Relaxed structures: NbAu

In NbAu, every Nb atom was replaced by Ta or W. Each began in the structure of NbAu, and the atoms and the lattice relaxed within its symmetry.

NbAu (Cmme), relaxed in r2SCAN+SOC (our DFT code):
{"group": "Cmme", "cell": {"a": 3.733, "b": 4.252, "c": 8.849}, "sites": [["Au", "4g", 0, 0.25, 0.371], ["Nb", "4g", 0, 0.25, 0.8712]]}

NbAu (Cmme), relaxed in mBEEF (VASP):
{"group": "Cmme", "cell": {"a": 3.691, "b": 4.208, "c": 8.823}, "sites": [["Au", "4g", 0, 0.25, 0.3708], ["Nb", "4g", 0, 0.25, 0.8712]]}

NbAu (Cmme), relaxed in HSE06 (our DFT code):
{"group": "Cmme", "cell": {"a": 3.594, "b": 4.325, "c": 9.01}, "sites": [["Au", "4g", 0, 0.25, 0.3703], ["Nb", "4g", 0, 0.25, 0.8753]]}

TaAu (Cmme), relaxed in LDA (GPAW):
{"group": "Cmme", "cell": {"a": 3.809, "b": 4.163, "c": 8.542}, "sites": [["Au", "4g", 0, 0.25, 0.3698], ["Ta", "4g", 0, 0.25, 0.8717]]}

TaAu (Cmme), relaxed in r2SCAN+SOC (our DFT code):
{"group": "Cmme", "cell": {"a": 3.852, "b": 4.216, "c": 8.623}, "sites": [["Au", "4g", 0, 0.25, 0.3698], ["Ta", "4g", 0, 0.25, 0.8713]]}

TaAu (Cmme), relaxed in mBEEF (VASP):
{"group": "Cmme", "cell": {"a": 3.765, "b": 4.188, "c": 8.621}, "sites": [["Au", "4g", 0, 0.25, 0.3694], ["Ta", "4g", 0, 0.25, 0.8722]]}

TaAu (Cmme), relaxed in HSE06 (our DFT code):
{"group": "Cmme", "cell": {"a": 3.72, "b": 4.313, "c": 8.779}, "sites": [["Au", "4g", 0, 0.25, 0.3701], ["Ta", "4g", 0, 0.25, 0.8739]]}

WAu (Cmme), unstable to distortion according to a learned potential, relaxed in r2SCAN (our DFT code) (doubtful):
{"group": "Cmme", "cell": {"a": 3.263, "b": 4.458, "c": 9.154}, "sites": [["Au", "4g", 0, 0.25, 0.368], ["W", "4g", 0, 0.25, 0.8825]]}

WAu (Cmme), unstable to distortion according to a learned potential, relaxed in PBEsol (our DFT code):
{"group": "Cmme", "cell": {"a": 3.265, "b": 4.398, "c": 9.086}, "sites": [["Au", "4g", 0, 0.25, 0.3688], ["W", "4g", 0, 0.25, 0.8811]]}

WAu (Cmme), unstable to distortion according to a learned potential, relaxed in LDA (GPAW):
{"group": "Cmme", "cell": {"a": 3.244, "b": 4.385, "c": 9.047}, "sites": [["Au", "4g", 0, 0.25, 0.3682], ["W", "4g", 0, 0.25, 0.882]]}

WAu (Cmme), unstable to distortion according to a learned potential, relaxed in r2SCAN+SOC (our DFT code):
{"group": "Cmme", "cell": {"a": 3.282, "b": 4.434, "c": 9.106}, "sites": [["Au", "4g", 0, 0.25, 0.3685], ["W", "4g", 0, 0.25, 0.8814]]}

WAu (Cmme), unstable to distortion according to a learned potential, relaxed in mBEEF (VASP):
{"group": "Cmme", "cell": {"a": 3.252, "b": 4.372, "c": 9.057}, "sites": [["Au", "4g", 0, 0.25, 0.3678], ["W", "4g", 0, 0.25, 0.8818]]}

WAu (Cmme), unstable to distortion according to a learned potential, relaxed in HSE06 (our DFT code):
{"group": "Cmme", "cell": {"a": 3.243, "b": 4.469, "c": 9.151}, "sites": [["Au", "4g", 0, 0.25, 0.3685], ["W", "4g", 0, 0.25, 0.8827]]}

WAu (Cmme), held on the lattice of NbAu, relaxed in r2SCAN (our DFT code):
{"group": "Cmme", "cell": {"a": 3.733, "b": 4.272, "c": 8.858}, "sites": [["Au", "4g", 0, 0.25, 0.3636], ["W", "4g", 0, 0.25, 0.8775]]}

WAu (Cmme), held on the lattice of NbAu, relaxed in PBEsol (our DFT code):
{"group": "Cmme", "cell": {"a": 3.694, "b": 4.222, "c": 8.803}, "sites": [["Au", "4g", 0, 0.25, 0.3651], ["W", "4g", 0, 0.25, 0.8766]]}

WAu (Cmme), held on the lattice of NbAu, relaxed in LDA (GPAW):
{"group": "Cmme", "cell": {"a": 3.657, "b": 4.204, "c": 8.771}, "sites": [["Au", "4g", 0, 0.25, 0.3648], ["W", "4g", 0, 0.25, 0.8774]]}

WAu (Cmme), held on the lattice of NbAu, relaxed in r2SCAN+SOC (our DFT code):
{"group": "Cmme", "cell": {"a": 3.733, "b": 4.252, "c": 8.848}, "sites": [["Au", "4g", 0, 0.25, 0.3639], ["W", "4g", 0, 0.25, 0.8775]]}

WAu (Cmme), held on the lattice of NbAu, relaxed in mBEEF (VASP):
{"group": "Cmme", "cell": {"a": 3.691, "b": 4.208, "c": 8.823}, "sites": [["Au", "4g", 0, 0.25, 0.3621], ["W", "4g", 0, 0.25, 0.8776]]}

WAu (Cmme), held on the lattice of NbAu, relaxed in HSE06 (our DFT code):
{"group": "Cmme", "cell": {"a": 3.594, "b": 4.325, "c": 9.01}, "sites": [["Au", "4g", 0, 0.25, 0.3645], ["W", "4g", 0, 0.25, 0.8793]]}
